Relaxed structures: Sc3InAlN5

A uniaxial stress strained Sc3InAlN5 along [1-100]. Positive strain is tensile. The atoms and the rest of the lattice relaxed, so that the only stress is the imposed one.

Sc3InAlN5 (R3m), -2% uniaxial strain along [1-100], relaxed in PBE (VASP):
{"group": "Cm", "cell": {"a": 5.395, "b": 3.2, "c": 12.99, "beta": 97.53}, "sites": [["Al", "2a", 0.0005, 0, 0.001], ["In", "2a", 0.1992, 0, 0.6027], ["N", "2a", 0.1006, 0, 0.2925], ["N", "2a", 0.2022, 0.5, 0.0888], ["N", "2a", 0.2987, 0, 0.913], ["N", "2a", 0.4014, 0.5, 0.7123], ["N", "2a", 0.4971, 0, 0.4934], ["Sc", "2a", 0.0982, 0.5, 0.811], ["Sc", "2a", 0.3006, 0.5, 0.3948], ["Sc", "2a", 0.4016, 0, 0.1904]]}

Sc3InAlN5 (R3m), -1% uniaxial strain along [1-100], relaxed in PBE (VASP):
{"group": "Cm", "cell": {"a": 5.45, "b": 3.189, "c": 12.976, "beta": 97.8}, "sites": [["Al", "2a", 0.4996, 0.5, 0.999], ["In", "2a", 0.3, 0.5, 0.3973], ["N", "2a", 0.0026, 0.5, 0.5066], ["N", "2a", 0.0973, 0, 0.2877], ["N", "2a", 0.1987, 0.5, 0.087], ["N", "2a", 0.3006, 0, 0.9111], ["N", "2a", 0.4009, 0.5, 0.7074], ["Sc", "2a", 0.1007, 0.5, 0.8096], ["Sc", "2a", 0.2005, 0, 0.6052], ["Sc", "2a", 0.3992, 0, 0.189]]}

Sc3InAlN5 (R3m), +1% uniaxial strain along [1-100], relaxed in PBE (VASP):
{"group": "Cm", "cell": {"a": 5.56, "b": 3.168, "c": 12.961, "beta": 98.52}, "sites": [["Al", "2a", 0.4997, 0.5, 0.9991], ["In", "2a", 0.2982, 0.5, 0.3973], ["N", "2a", 0.0018, 0.5, 0.5066], ["N", "2a", 0.0944, 0, 0.2877], ["N", "2a", 0.1925, 0.5, 0.0873], ["N", "2a", 0.307, 0, 0.911], ["N", "2a", 0.4041, 0.5, 0.7073], ["Sc", "2a", 0.1057, 0.5, 0.8095], ["Sc", "2a", 0.203, 0, 0.6051], ["Sc", "2a", 0.3934, 0, 0.1891]]}

Sc3InAlN5 (R3m), +2% uniaxial strain along [1-100], relaxed in PBE (VASP):
{"group": "Cm", "cell": {"a": 5.615, "b": 3.158, "c": 12.959, "beta": 98.94}, "sites": [["Al", "2a", 0.4997, 0.5, 0.9991], ["In", "2a", 0.2973, 0.5, 0.3973], ["N", "2a", 0.0014, 0.5, 0.5066], ["N", "2a", 0.0931, 0, 0.2877], ["N", "2a", 0.1894, 0.5, 0.0874], ["N", "2a", 0.3104, 0, 0.9108], ["N", "2a", 0.4057, 0.5, 0.7073], ["Sc", "2a", 0.1081, 0.5, 0.8095], ["Sc", "2a", 0.2043, 0, 0.605], ["Sc", "2a", 0.3906, 0, 0.1892]]}

Sc3InAlN5 (R3m), +2% uniaxial strain along [1-100], other dimensions held, relaxed in PBE (VASP):
{"group": "Cm", "cell": {"a": 5.615, "b": 3.178, "c": 12.971, "beta": 98.3}, "sites": [["Al", "2a", 0.4993, 0.5, 0.9991], ["In", "2a", 0.298, 0.5, 0.3973], ["N", "2a", 0.003, 0.5, 0.5066], ["N", "2a", 0.0927, 0, 0.2877], ["N", "2a", 0.1908, 0.5, 0.0874], ["N", "2a", 0.308, 0, 0.9108], ["N", "2a", 0.4053, 0.5, 0.7073], ["Sc", "2a", 0.1068, 0.5, 0.8095], ["Sc", "2a", 0.2047, 0, 0.605], ["Sc", "2a", 0.3914, 0, 0.1893]]}
